Relaxed structures: GaAl2B2P4N

In GaAl2B2P4N, every Al atom was replaced by Sc or In. Each began in the structure of GaAl2B2P4N, and the atoms and the lattice relaxed within its symmetry.

GaSc2B2P4N (Imm2), relaxed in PBEsol (VASP):
{"group": "Imm2", "cell": {"a": 3.254, "b": 23.853, "c": 4.034}, "sites": [["B", "4d", 0, 0.0498, 0.04], ["Ga", "2b", 0, 0.5, 0.029], ["N", "2a", 0, 0, 0.8176], ["P", "4d", 0, 0.191, 0.8494], ["P", "4d", 0, 0.4165, 0.7095], ["Sc", "4d", 0, 0.3031, 0.8528]]}

GaIn2B2P4N (Imm2), relaxed in PBEsol (VASP):
{"group": "Imm2", "cell": {"a": 3.497, "b": 18.023, "c": 5.078}, "sites": [["B", "4d", 0, 0.0712, 0.98], ["Ga", "2b", 0, 0.5, 0.0683], ["In", "4d", 0, 0.3004, 0.9637], ["N", "2a", 0, 0, 0.8047], ["P", "4d", 0, 0.17, 0.7944], ["P", "4d", 0, 0.4166, 0.7004]]}

GaSc2B2P4N (Imm2), held on the lattice of GaAl2B2P4N, relaxed in r2SCAN (VASP):
{"group": "Imm2", "cell": {"a": 3.446, "b": 17.28, "c": 4.955}, "sites": [["B", "4d", 0, 0.0695, 0.98], ["Ga", "2b", 0, 0.5, 0.0772], ["N", "2a", 0, 0, 0.7923], ["P", "4d", 0, 0.169, 0.8064], ["P", "4d", 0, 0.4204, 0.6945], ["Sc", "4d", 0, 0.3031, 0.9594]]}

GaSc2B2P4N (Imm2), held on the lattice of GaAl2B2P4N, relaxed in PBEsol (VASP):
{"group": "Imm2", "cell": {"a": 3.426, "b": 17.27, "c": 4.935}, "sites": [["B", "4d", 0, 0.0688, 0.0197], ["Ga", "2b", 0, 0.5, 0.9192], ["N", "2a", 0, 0, 0.2097], ["P", "4d", 0, 0.1689, 0.1884], ["P", "4d", 0, 0.4215, 0.3074], ["Sc", "4d", 0, 0.3031, 0.045]]}
